Crystal record: Na2Li2SnO4 (C2/m)

This crystal was modelled from Na2Li2HfO4 (C2/m) by replacing Hf by Sn.

How was it computed?
Our DFT code relaxed the cell in r2SCAN, with our DFT code's soft PAW datasets, plane waves to 500 eV, Gaussian smearing of 0.02 eV. That geometry also served for the hybrid HSE06 (VASP) and the hybrid RS-DDH+SOC (our DFT code). A copy was also relaxed with PBEsol (our DFT code).

Computing times, on virtual CPUs of a shared AMD EPYC server
Method | k-points | One run
r2SCAN (our DFT code) | 8×8×8 | 62 s on 1 CPU
PBEsol (our DFT code) | 8×8×8 | 53 s on 1 CPU
r2SCAN+D3(BJ)-ATM (our DFT code) | 8×8×8 | 35 s on 1 CPU
TASK (VASP) | 8×8×8 | not given
HSE06 (VASP) | 4×4×4 | not given
RS-DDH+SOC (our DFT code) | 4×4×4 | 3 min on 2 CPUs
One run is the wall time to compute the 9-atom cell from scratch, at fixed geometry with those k-points, plus any analysis of its bands, orbitals and charges, which differs between methods. One run of RS-DDH+SOC (our DFT code) leaves out the run for its permittivity.

RS-DDH is a range-separated dielectric-dependent hybrid on PBE, with a quarter of exact exchange within the Thomas-Fermi range and a share 1/ε∞ beyond it. By the cell's electronic permittivity in r2SCAN, 1/ε∞ is 33.9%.

What does the calculation predict?
Property | Method and value
Band gap (eV) | r2SCAN gives 2.81, HSE06 gives 3.87, PBEsol gives 2.20, RS-DDH+SOC gives 5.31
Formation energy (eV/atom) | r2SCAN gives −1.916, PBEsol gives −1.790
Volume per atom (Å³) | r2SCAN gives 11.77, PBEsol gives 11.87
Mean static permittivity | r2SCAN gives 7.1, PBEsol gives 7.7
Bulk modulus (GPa) | PBEsol gives 70
Harmonic-mean electron mass (m_e) | r2SCAN gives 0.404, PBEsol gives 0.383

In r2SCAN the gap is direct; the valence edge is mainly O p. TASK in the program VASP disagrees on the harmonic-mean electron mass, giving 0.507 m_e.

What is known of its stability?
At 0 K, r2SCAN finds no imaginary vibration at the zone centre.

Where are the atoms?
{"space_group": "C2/m (No. 12)", "abc_angstrom": [10.937, 3.186, 7.719], "angles": [90, 128.01, 90], "sites": [["Li", "4i", 0.3427, 0, 0.6164], ["O", "4i", 0.2135, 0, 0.3021], ["O", "4i", 0.4372, 0, 0.1163], ["Na", "4i", 0.1759, 0, 0.7849], ["Sn", "2a", 0, 0, 0]]}

Na has 5 O at 2.33 to 2.41 Å; Sn has 6 O at 2.05 to 2.14 Å.